Crystal record: NbMo3Al4 (Pm)

This crystal was modelled from TiAl (Pnma) by replacing 25% of the Ti by Nb in an ordered pattern, then replacing Ti by Mo.

Method
We optimised the atoms and lattice with plane-wave r2SCAN, keeping the symmetry. For comparison we relaxed it with the hybrid HSE06, PBEsol and the hybrid HSE12+SOC.

Computing times, on virtual CPUs of a shared AMD EPYC server
Method | k-points | One run
r2SCAN | 7×8×6 | 92 s on 1 CPU
PBEsol | 7×8×6 | 64 s on 1 CPU
r2SCAN+rVV10 | 7×8×6 | 65 s on 1 CPU
HSE06 | 6×7×5 | 1.9 min on 2 CPUs
HSE12+SOC | 6×7×5 | 3.8 min on 16 CPUs
One run is the wall time to compute the 8-atom cell from scratch, at fixed geometry with those k-points, plus any analysis of its bands, orbitals and charges, which differs between methods.

HSE06 tends to make a metal's bands too wide and its moments too large, so a GGA is often nearer to measurement. HSE12+SOC tends to make a metal's bands too wide and its moments too large, so a GGA is often nearer to measurement. HSE12 is a refit of the screened hybrid HSE06, with more exact exchange. The density of states is a broadened average over interpolated bands, and can be 20% or more from the value at the Fermi level itself.

Structure
The crystal is monoclinic (Pm). Its primitive cell in POSCAR format:
NbMo3Al4
1.0
5.0373 0 0.2978
0 4.4986 0
0.3097 0 5.5041
Al Nb Mo
4 1 3
Direct
0.5932 0.25 0.0965
0.3933 0.75 0.9036
0.9096 0.75 0.6412
0.1064 0.25 0.3563
0.594 0.25 0.5909
0.4168 0.75 0.4064
0.8965 0.75 0.147
0.0902 0.25 0.8581

Stability
At 0 K, r2SCAN finds no imaginary vibration at the zone centre.

Properties
Formation energy (eV/atom): r2SCAN gives −0.202, HSE06 gives −0.202, PBEsol gives −0.168
Volume per atom (Å³): r2SCAN gives 15.54, HSE06 gives 15.42, PBEsol gives 15.34, HSE12+SOC gives 15.36
Bulk modulus (GPa): PBEsol gives 172
Density of states at E_F (states/eV per atom): r2SCAN gives 0.47, HSE06 gives 0.33, PBEsol gives 0.52, HSE12+SOC gives 0.29
Shear modulus (GPa): PBEsol gives 61
Debye temperature from elasticity (K): PBEsol gives 407
Highest phonon at Γ (cm⁻¹): r2SCAN gives 374, HSE06 gives 376, PBEsol gives 371

It has no band gap in r2SCAN, and the states at the Fermi level are mainly Mo d. It has none in HSE06 or HSE12+SOC either. The machine-learned potential MACE-MPA-0 has no result, as it relaxes the crystal to another structure.